Relaxed structures: Bi2Sb4Se2Te7

A uniaxial stress strained Bi2Sb4Se2Te7 along [010]. Positive strain is tensile. Indices refer to the conventional cell of the ordered crystal (C2/m). The atoms and the rest of the lattice relaxed, so that the only stress is the imposed one.

Bi2Sb4Se2Te7 (C2/m), relaxed in PBE+D3(BJ) (GPAW):
{"group": "C2/m", "cell": {"a": 22.089, "b": 4.243, "c": 10.176, "beta": 104.11}, "sites": [["Bi", "4i", 0.0371, 0.5, 0.801], ["Sb", "4i", 0.1353, 0, 0.1798], ["Sb", "4i", 0.202, 0, 0.816], ["Se", "4i", 0.1682, 0.5, 0.9975], ["Te", "2a", 0, 0, 0], ["Te", "4i", 0.0757, 0, 0.6224], ["Te", "4i", 0.1008, 0.5, 0.3552], ["Te", "4i", 0.2367, 0.5, 0.6412]]}

Bi2Sb4Se2Te7 (C2/m), +0.8% uniaxial strain along [010], relaxed in PBE+D3(BJ) (GPAW):
{"group": "C2/m", "cell": {"a": 22.049, "b": 4.277, "c": 10.129, "beta": 103.86}, "sites": [["Bi", "4i", 0.0372, 0.5, 0.801], ["Sb", "4i", 0.1353, 0, 0.18], ["Sb", "4i", 0.202, 0, 0.8159], ["Se", "4i", 0.1683, 0.5, 0.9975], ["Te", "2a", 0, 0, 0], ["Te", "4i", 0.0758, 0, 0.6223], ["Te", "4i", 0.1007, 0.5, 0.3553], ["Te", "4i", 0.2367, 0.5, 0.6408]]}

Bi2Sb4Se2Te7 (C2/m), +1.6% uniaxial strain along [010], relaxed in PBE+D3(BJ) (GPAW):
{"group": "C2/m", "cell": {"a": 22.001, "b": 4.311, "c": 10.083, "beta": 103.57}, "sites": [["Bi", "4i", 0.0374, 0.5, 0.801], ["Sb", "4i", 0.1353, 0, 0.1801], ["Sb", "4i", 0.2021, 0, 0.8158], ["Se", "4i", 0.1683, 0.5, 0.9975], ["Te", "2a", 0, 0, 0], ["Te", "4i", 0.0759, 0, 0.6223], ["Te", "4i", 0.1006, 0.5, 0.3552], ["Te", "4i", 0.2368, 0.5, 0.6406]]}

Bi2Sb4Se2Te7 (C2/m), +2.4% uniaxial strain along [010], relaxed in PBE+D3(BJ) (GPAW):
{"group": "C2/m", "cell": {"a": 21.955, "b": 4.345, "c": 10.037, "beta": 103.29}, "sites": [["Bi", "4i", 0.0375, 0.5, 0.8011], ["Sb", "4i", 0.1353, 0, 0.1803], ["Sb", "4i", 0.2022, 0, 0.8157], ["Se", "4i", 0.1684, 0.5, 0.9975], ["Te", "2a", 0, 0, 0], ["Te", "4i", 0.076, 0, 0.6222], ["Te", "4i", 0.1004, 0.5, 0.3552], ["Te", "4i", 0.2369, 0.5, 0.6403]]}

Bi2Sb4Se2Te7 (C2/m), +2.4% uniaxial strain along [010], other dimensions held, relaxed in PBE+D3(BJ) (GPAW):
{"group": "C2/m", "cell": {"a": 22.085, "b": 4.345, "c": 10.178, "beta": 104.09}, "sites": [["Bi", "4i", 0.0368, 0.5, 0.8024], ["Sb", "4i", 0.1357, 0, 0.1796], ["Sb", "4i", 0.2016, 0, 0.8175], ["Se", "4i", 0.168, 0.5, 0.9978], ["Te", "2a", 0, 0, 0], ["Te", "4i", 0.075, 0, 0.6256], ["Te", "4i", 0.1015, 0.5, 0.353], ["Te", "4i", 0.2356, 0.5, 0.6441]]}
